Relaxed structures: HfTiPtSe6

One point defect at a time was put into HfTiPtSe6: Ti vacancy; Pt-on-Ti antisite. The perfect cell has 36 atoms. Its lattice was held, and the atoms relaxed.

A neutral Ti vacancy in HfTiPtSe6 (P3m1), 36-atom cell, relaxed in PBE+D3(BJ) (VASP):
{"group": "P3m1", "cell": {"a": 7.318, "c": 16.962}, "sites": [["Hf", "1a", 0, 0, 0.3362], ["Hf", "3d", 0.0002, 0.5001, 0.3358], ["Pt", "1a", 0, 0, 0.6772], ["Pt", "3d", 0.0003, 0.5001, 0.6787], ["Se", "1b", "1/3", "2/3", 0.2405], ["Se", "1b", "1/3", "2/3", 0.5988], ["Se", "1b", "1/3", "2/3", 0.8964], ["Se", "1c", "2/3", "1/3", 0.0727], ["Se", "1c", "2/3", "1/3", 0.4311], ["Se", "1c", "2/3", "1/3", 0.7615], ["Se", "3d", 0.1659, 0.3319, 0.757], ["Se", "3d", 0.1668, 0.3336, 0.4316], ["Se", "3d", 0.1696, 0.3392, 0.0665], ["Se", "3d", 0.3329, 0.1664, 0.2412], ["Se", "3d", 0.3352, 0.1676, 0.5988], ["Se", "3d", 0.3379, 0.1689, 0.9017], ["Ti", "3d", 0.0013, 0.5006, 0.987]]}

A neutral Pt-on-Ti antisite in HfTiPtSe6 (P3m1), 36-atom cell, relaxed in PBE+D3(BJ) (VASP):
36
Lattice="-3.6589 6.3374 0 -3.6589 -6.3374 0 0 0 16.9621" pbc="T T T"
Se -3.63 -4.334 1.105
Se -1.832 -0.992 1.284
Se -3.704 2.182 1.31
Se -5.398 -1.134 1.448
Se -3.664 -2.103 4.104
Se -5.507 1.079 4.123
Se -1.838 1.078 4.118
Se -3.679 4.242 4.128
Hf -1.838 -3.155 5.74
Hf -3.672 0.019 5.716
Hf -0.016 0.019 5.732
Hf -1.846 3.187 5.726
Se -3.676 -4.206 7.344
Se -5.497 -1.039 7.341
Se -1.849 -1.037 7.343
Se -3.669 2.126 7.343
Se -3.678 -2.124 10.098
Se -5.516 1.066 10.087
Se -1.851 1.064 10.081
Se -3.692 4.228 10.094
Pt -3.683 -0.002 11.42
Pt -0.027 0.006 11.43
Pt -1.856 3.172 11.437
Pt -1.856 -3.169 11.453
Se -3.699 -4.226 12.778
Se -5.508 -1.044 12.76
Se -1.858 -1.039 12.771
Se -3.676 2.09 12.781
Se -3.634 4.093 15.175
Se -3.7 -2.043 15.305
Se -5.509 1.097 15.305
Se -1.75 0.983 15.502
Ti -5.538 -3.074 16.803
Pt -7.192 -0.191 16.77
Ti -3.836 -0.018 16.794
Ti -5.399 3.313 16.813
